Relaxed structures: SnGe4SiN8

The amount of S in SnGe4SiN8 was varied, by putting it in place of one N atom (site 5 of 8) in cells of 28 and 14 atoms. In each cell the atoms and the lattice relaxed.

SnGe4SiN8 (Pm), relaxed in r2SCAN (VASP):
{"group": "Pm", "cell": {"a": 8.101, "b": 3.109, "c": 8.148, "beta": 119.76}, "sites": [["Ge", "1a", 0.1676, 0, 0.755], ["Ge", "1a", 0.2235, 0, 0.4097], ["Ge", "1a", 0.5976, 0, 0.8344], ["Ge", "1b", 0.7712, 0.5, 0.5964], ["N", "1a", 0.32, 0, 0.0058], ["N", "1a", 0.3368, 0, 0.6689], ["N", "1a", 0.7007, 0, 0.6723], ["N", "1a", 0.9577, 0, 0.2942], ["N", "1b", 0.0288, 0.5, 0.6909], ["N", "1b", 0.2916, 0.5, 0.3405], ["N", "1b", 0.6781, 0.5, 0.9847], ["N", "1b", 0.6897, 0.5, 0.3412], ["Si", "1b", 0.8296, 0.5, 0.2344], ["Sn", "1b", 0.4072, 0.5, 0.1717]]}

S substituting for N (site 5 of 8) in SnGe4SiN8 (Pm), 6.25% S, relaxed in r2SCAN (VASP):
28
Lattice="0 -6.3189 0 8.2624 0 0.0084 -4.1241 3.1595 7.1639" pbc="T T T"
S 2.71 -4.739 0.085
N 2.624 -1.58 0.436
Ge 2.65 -3.069 1.467
Ge 2.65 -0.09 1.467
Ge 5.924 -3.183 1.684
Ge 5.924 0.023 1.684
N 6.875 -4.739 2.22
N 1.042 -3.17 2.415
N 6.849 -1.58 2.417
N 1.042 0.011 2.415
N 4.187 -3.155 2.456
N 4.187 -0.005 2.456
Si 0.242 -4.739 2.936
Si 0.379 -1.58 2.902
Ge 3.789 -3.184 4.264
Ge 3.789 0.024 4.264
Sn -1.792 -1.58 4.645
N 0.204 -1.58 4.612
N 2.951 -1.58 4.704
N 0.082 1.58 4.684
N 2.911 1.58 4.728
N -2.863 -3.186 5.064
N -2.863 0.026 5.064
Sn -1.749 1.58 5.579
Ge 1.532 -1.58 5.918
Ge 1.498 1.58 5.922
N 1.583 -3.167 6.962
N 1.583 0.008 6.962

S substituting for N (site 5 of 8) in SnGe4SiN8 (Pm), 6.25% S, relaxed in PBEsol (VASP):
28
Lattice="0 -6.3107 0 8.2655 0 0.0312 -4.1058 3.1554 7.1188" pbc="T T T"
S 2.905 -4.733 0.07
N 2.682 -1.578 0.427
Ge 2.677 -3.068 1.458
Ge 2.677 -0.087 1.458
Ge 5.937 -3.179 1.695
Ge 5.937 0.023 1.695
N 6.878 -4.733 2.245
N 1.051 -3.173 2.374
N 6.858 -1.578 2.412
N 1.051 0.018 2.374
N 4.21 -3.147 2.462
N 4.21 -0.009 2.462
Si 0.259 -4.733 2.918
Si 0.392 -1.578 2.873
Ge 3.785 -3.177 4.26
Ge 3.785 0.022 4.26
Sn -1.813 -1.578 4.633
N 0.194 -1.578 4.588
N 2.911 -1.578 4.643
N 0.081 1.578 4.668
N 2.88 1.578 4.669
N -2.912 -3.16 5.126
N -2.912 0.005 5.126
Sn -1.766 1.578 5.534
Ge 1.522 -1.578 5.897
Ge 1.498 1.578 5.903
N 1.63 -3.166 6.934
N 1.63 0.01 6.934

S substituting for N (site 5 of 8) in SnGe4SiN8 (Pm), 12.5% S, relaxed in r2SCAN (VASP):
14
Lattice="0 3.1888 0 -4.2897 0 7.5151 4.0675 0 7.3836" pbc="T T T"
N 1.052 0 2.618
N -1.418 1.594 2.68
Si 0.345 1.594 3.123
N 0.172 1.594 4.846
Sn -1.825 1.594 4.886
N -2.95 0 5.243
Ge 1.523 1.594 6.128
N 1.533 0 7.155
S -2.014 1.594 7.648
Ge -1.684 0 9.09
Ge 1.677 0 9.179
N -0.139 0 10.036
Ge -0.548 0 11.869
N -1.347 1.594 12.406

S substituting for N (site 5 of 8) in SnGe4SiN8 (Pm), 12.5% S, relaxed in PBEsol (VASP):
14
Lattice="0 3.1849 0 -4.3036 0 7.5094 4.0392 0 7.3543" pbc="T T T"
N 1.063 0 2.619
N -1.414 1.592 2.672
Si 0.36 1.592 3.127
Sn -1.838 1.592 4.871
N 0.16 1.592 4.853
N -2.97 0 5.258
Ge 1.514 1.592 6.126
N 1.533 0 7.159
S -2.109 1.592 7.612
Ge -1.707 0 9.05
Ge 1.657 0 9.158
N -0.156 0 9.995
Ge -0.59 0 11.826
N -1.395 1.592 12.366
